Relaxed structures: BaFeF4

In BaFeF4, one Fe atom in 4 was replaced by Ni or Cu. All runs used one cell of 24 atoms, in which the atoms and the lattice relaxed.

BaFeF4 (Cmc21), spin-polarized, relaxed in PBE (Quantum ESPRESSO):
{"group": "Cmc2_1", "cell": {"a": 4.337, "b": 15.132, "c": 5.824}, "sites": [["Ba", "4a", 0, 0.1516, 0.5355], ["F", "4a", 0, 0.0833, 0.9837], ["F", "4a", 0, 0.3036, 0.299], ["F", "4a", 0, 0.3277, 0.7706], ["F", "4a", 0, 0.4686, 0.141], ["Fe", "4a", 0, 0.4133, 0.4977]]}

Ni substituting for Fe in BaFeF4 (Cmc21), 1 in 4, spin-polarized, relaxed in PBE (Quantum ESPRESSO):
24
Lattice="4.2994 0.016 5.9351 -4.2687 -0.0131 5.9132 2.1164 -7.489 0.0037" pbc="T T T"
F 1.98 -2.917 1.743
F -0.058 -0.997 2.5
Ni 1.999 -1.294 2.933
Ba 2.119 -5.069 3.312
F 0.111 -7.028 3.859
F 4.12 -7.044 3.988
F 2.016 -2.548 4.545
F -0.219 -4.595 4.737
F 4.468 -4.47 4.672
F -1.959 -2.244 4.651
F -2.146 -6.659 5.605
Fe -0.045 -6.228 5.874
Fe 4.308 -6.216 5.853
F 2.132 -5.944 5.947
Ba 4.293 -2.06 5.916
Ba -0.003 -2.411 6.353
F 1.962 -0.545 6.824
F -1.897 -0.344 6.967
F 4.415 -5.179 7.499
F -0.107 -4.942 7.522
F 2.268 -3.021 7.81
Fe 2.274 -1.281 8.83
Ba 2.129 -5.53 8.904
F 0.153 -1.239 8.948

Cu substituting for Fe in BaFeF4 (Cmc21), 1 in 4, spin-polarized, relaxed in PBE (Quantum ESPRESSO) (doubtful):
24
Lattice="4.2602 0.0199 6.0316 -4.2769 -0.0099 6.044 2.1087 -7.4997 -0.0092" pbc="T T T"
F 2.129 -2.874 1.894
F -0.202 -1.199 2.705
Cu 2.051 -1.29 3.132
Ba 2.114 -5.046 3.384
F 0.162 -6.944 3.924
F 4.077 -7.035 4.006
F -2.162 -2.306 4.71
F -0.242 -4.56 4.833
F 4.456 -4.564 4.802
F 2.106 -2.762 4.828
F -2.17 -6.533 5.709
Fe -0.097 -6.217 5.936
Fe 4.293 -6.226 5.936
F 2.133 -6.016 6.05
Ba 4.264 -2.28 6.293
Ba -0.041 -2.324 6.367
F 2.077 -0.489 6.832
F -2.026 -0.413 6.787
F -0.159 -5.036 7.607
F 4.367 -5.029 7.578
F 2.061 -3.021 7.969
F 0.224 -0.899 8.852
Ba 2.09 -5.525 9.026
Fe 2.148 -1.262 9.045
